Relaxed structures: Sc2Si2O7

In Sc2Si2O7, one Sc atom in 10 was replaced by Ti or Sn. All runs used one cell of 55 atoms, in which the atoms and the lattice relaxed.

Ti substituting for Sc in Sc2Si2O7 (C2/m), 1 in 10, spin-polarized, relaxed in PBE:
{"group": "C2", "cell": {"a": 18.577, "b": 8.567, "c": 8.877, "beta": 114.05}, "sites": [["O", "2b", 0, 0.0837, 0.5], ["O", "4c", 0.0103, 0.9426, 0.2463], ["O", "4c", 0.0108, 0.2566, 0.2579], ["O", "4c", 0.0229, 0.6016, 0.3719], ["O", "4c", 0.0768, 0.0996, 0.03], ["O", "4c", 0.0871, 0.7595, 0.1418], ["O", "4c", 0.0886, 0.4436, 0.1457], ["O", "4c", 0.1006, 0.5979, 0.8995], ["O", "4c", 0.1104, 0.4426, 0.6529], ["O", "4c", 0.1109, 0.7587, 0.6543], ["O", "4c", 0.1231, 0.0997, 0.7719], ["O", "4c", 0.1766, 0.6023, 0.4268], ["O", "4c", 0.1891, 0.2585, 0.5447], ["O", "4c", 0.1895, 0.943, 0.5456], ["O", "4c", 0.2009, 0.0988, 0.3002], ["O", "4c", 0.2099, 0.2577, 0.0539], ["O", "4c", 0.2109, 0.9419, 0.0537], ["O", "4c", 0.2224, 0.6016, 0.1723], ["Sc", "2a", 0, 0.2877, 0], ["Sc", "4c", 0.0997, 0.7909, 0.3985], ["Sc", "4c", 0.0998, 0.4113, 0.3993], ["Sc", "4c", 0.1999, 0.2902, 0.7998], ["Sc", "4c", 0.2008, 0.9103, 0.7999], ["Si", "4c", 0.0263, 0.0974, 0.6984], ["Si", "4c", 0.074, 0.6006, 0.7015], ["Si", "4c", 0.1252, 0.6014, 0.0968], ["Si", "4c", 0.1737, 0.0989, 0.1017], ["Si", "4c", 0.2264, 0.1009, 0.4981], ["Ti", "2a", 0, 0.9126, 0]]}

Sn substituting for Sc in Sc2Si2O7 (C2/m), 1 in 10, spin-polarized, relaxed in PBE:
{"group": "C2", "cell": {"a": 18.611, "b": 8.609, "c": 8.924, "beta": 113.67}, "sites": [["O", "2b", 0, 0.1262, 0.5], ["O", "4c", 0.0107, 0.2606, 0.2503], ["O", "4c", 0.0143, 0.9457, 0.2712], ["O", "4c", 0.0233, 0.5969, 0.3721], ["O", "4c", 0.0774, 0.106, 0.0258], ["O", "4c", 0.0907, 0.4423, 0.1485], ["O", "4c", 0.0961, 0.6067, 0.9034], ["O", "4c", 0.099, 0.7563, 0.1663], ["O", "4c", 0.1106, 0.755, 0.658], ["O", "4c", 0.1118, 0.4425, 0.6618], ["O", "4c", 0.122, 0.0997, 0.7703], ["O", "4c", 0.1787, 0.5947, 0.4352], ["O", "4c", 0.1892, 0.2545, 0.5478], ["O", "4c", 0.1898, 0.9402, 0.5491], ["O", "4c", 0.1967, 0.099, 0.2995], ["O", "4c", 0.2101, 0.9418, 0.0557], ["O", "4c", 0.2121, 0.2556, 0.056], ["O", "4c", 0.2242, 0.5956, 0.1682], ["Sc", "2a", 0, 0.295, 0], ["Sc", "4c", 0.1004, 0.4087, 0.4025], ["Sc", "4c", 0.1018, 0.787, 0.4074], ["Sc", "4c", 0.1985, 0.9091, 0.8018], ["Sc", "4c", 0.2002, 0.2879, 0.8008], ["Si", "4c", 0.0254, 0.1061, 0.6954], ["Si", "4c", 0.0734, 0.5989, 0.7069], ["Si", "4c", 0.1282, 0.5984, 0.102], ["Si", "4c", 0.1743, 0.1, 0.104], ["Si", "4c", 0.225, 0.0971, 0.497], ["Sn", "2a", 0, 0.9057, 0]]}
